Crystal record: Ba2PVN4 (P4mm)

Ba2PVN4 was built from Ba2SbVN4 (P4mm; itself made from BaZrN2 by substitution) by replacing Sb by Bi, then replacing Bi by P.

How was it computed?
VASP relaxed the cell in PBEsol, with PBE PAW potentials (N, P, V_sv, Ba_sv_GW), a 520 eV cutoff, Gaussian smearing of 0.1 eV. That geometry also served for r2SCAN (VASP). A copy was also relaxed with the machine-learned potential SevenNet-l3i5.

Computing times, on virtual CPUs of a shared Intel Xeon server
Method | k-points | One run
PBEsol (VASP) | 10×10×5 | 3.5 min on 2 CPUs
r2SCAN (VASP) | 10×10×5 | 9.1 min on 2 CPUs
SevenNet-l3i5 | n/a | under 1 s on 1 CPU
One run is the wall time to compute the 8-atom cell from scratch, at fixed geometry with those k-points, plus any analysis of its bands, orbitals and charges, which differs between methods.

A machine-learned potential finds that this structure, once disturbed, distorts and gains at least 120 meV per atom. The formation energy's elemental references include orthorhombic P. The density of states is a broadened average over interpolated bands, and can be 20% or more from the value at the Fermi level itself. Bulk Ba2PVN4 was computed with parallel spins. At its relaxed geometry under PBEsol, one antiparallel start ends within 15 meV per magnetic atom, so the true order is left open.

Where are the atoms?
The crystal is tetragonal (P4mm). Its primitive cell in POSCAR format:
Ba2PVN4
1.0
3.9383 0 0
0 3.9383 0
0 0 7.5891
N V P Ba
4 1 1 2
Direct
0 0 0.7998
0.5 0.5 0.1912
0 0.5 0.5022
0.5 0 0.5022
0.5 0.5 0.4175
0 0 0.586
0 0 0.1833
0.5 0.5 0.8179

What does the calculation predict?
Formation energy (eV/atom): PBEsol gives −0.789, SevenNet-l3i5 gives −0.587
Spin moment per atom (μB): PBEsol gives 0.09, r2SCAN gives 0.13
Volume per atom (Å³): PBEsol gives 14.71, SevenNet-l3i5 gives 15.51
Density of states at E_F (states/eV per atom): PBEsol gives 0.26, r2SCAN gives 0.18

It has no band gap in PBEsol, and the states at the Fermi level are mainly V d. In GPAW, PBEsol gives a formation energy of −0.705 eV/atom.

What is known of its stability?
At 0 K, SevenNet-l3i5 finds it unstable, with imaginary vibration at the zone centre (down to 511i cm⁻¹).